Tetragonal Co6Zn2CSe from first principles

This crystal was derived from Mn6Zn2CSe (P4/mmm; itself made from Mn3ZnN by substitution) by replacing Mn by Co.

Structure relaxed by PBEsol in the program VASP. Relaxed separately: the machine-learned potential MACE-MPA-0.

Computing times, on virtual CPUs of a shared server
Method | k-points | One run
PBEsol (VASP) | 8×8×4 | 3 min on 6 CPUs
MACE-MPA-0 | n/a | under 1 s on 1 CPU
One run is the wall time to compute the 10-atom cell from scratch, at fixed geometry with those k-points, plus any analysis of its bands, orbitals and charges, which differs between methods.

A machine-learned potential finds that this structure, once disturbed, distorts and gains at least 371 meV per atom. The density of states is a broadened average over interpolated bands, and can be 20% or more from the value at the Fermi level itself. The formation energy's elemental references include diamond-cubic C. The spins were started parallel, and another order may lie lower.

The crystal is tetragonal (P4/mmm). Its primitive cell in extended XYZ format, in Å:
10
Lattice="4.0193 0 0 0 4.0193 0 0 0 7.814" pbc="T T T"
C 2.01 2.01 3.907
Co 0 2.01 0
Co 2.01 2.01 5.648
Co 2.01 0 0
Co 0 2.01 3.907
Co 2.01 2.01 2.166
Co 2.01 0 3.907
Zn 0 0 5.771
Zn 0 0 2.043
Se 2.01 2.01 0

At 0 K, MACE-MPA-0 finds it unstable, with imaginary vibration at the zone centre (down to 223i cm⁻¹). In PBEsol it is unstable against its elements.

Method | Formation energy (eV/atom) | Spin moment per atom (μB) | Volume per atom (Å³) | Density of states at E_F (states/eV per atom)
PBEsol | 0.441 | 0.44 | 12.62 | 1.13
MACE-MPA-0 | 0.419 | n/a | 13.15 | n/a

It has no band gap in PBEsol, and the states at the Fermi level are mainly Co d.